Relaxed structures: Ti2OSSe

One point defect at a time was put into Ti2OSSe: S vacancy (6-fold site); Ti vacancy (3-fold site). The perfect cell has 30 atoms. Its lattice was held, and the atoms relaxed.

Ti2OSSe (P-6m2), relaxed in rev-vdW-DF2 (VASP):
{"group": "P-6m2", "cell": {"a": 3.363, "c": 15.362}, "sites": [["O", "2h", "1/3", "2/3", 0.3634], ["S", "1a", 0, 0, 0], ["S", "1b", 0, 0, 0.5], ["Se", "2i", "2/3", "1/3", 0.2073], ["Ti", "2h", "1/3", "2/3", 0.1027], ["Ti", "2i", "2/3", "1/3", 0.3827]]}

A neutral S vacancy (6-fold site) in Ti2OSSe (P-6m2), 30-atom cell, relaxed in rev-vdW-DF2 (VASP):
{"group": "P-62m", "cell": {"a": 5.825, "c": 15.362}, "sites": [["O", "6i", 0, 0.3343, 0.3626], ["S", "1b", 0, 0, 0.5], ["S", "2c", "1/3", "2/3", 0], ["S", "2d", "1/3", "2/3", 0.5], ["Se", "6i", 0, 0.6721, 0.2045], ["Ti", "6i", 0, 0.3484, 0.1011], ["Ti", "6i", 0, 0.6678, 0.3828]]}

A neutral Ti vacancy (3-fold site) in Ti2OSSe (P-6m2), 30-atom cell, relaxed in rev-vdW-DF2 (VASP):
{"group": "P31m", "cell": {"a": 5.825, "c": 15.362}, "sites": [["O", "3c", 0, 0.5965, 0.6422], ["O", "3c", 0, 0.6662, 0.3564], ["S", "3c", 0, 0.325, 0.4909], ["S", "3c", 0, 0.3342, 0.0032], ["Se", "1a", 0, 0, 0.206], ["Se", "1a", 0, 0, 0.7964], ["Se", "2b", "1/3", "2/3", 0.2062], ["Se", "2b", "1/3", "2/3", 0.8014], ["Ti", "1a", 0, 0, 0.3851], ["Ti", "2b", "1/3", "2/3", 0.3837], ["Ti", "2b", "1/3", "2/3", 0.6091], ["Ti", "3c", 0, 0.6663, 0.1026], ["Ti", "3c", 0, 0.6705, 0.9027]]}
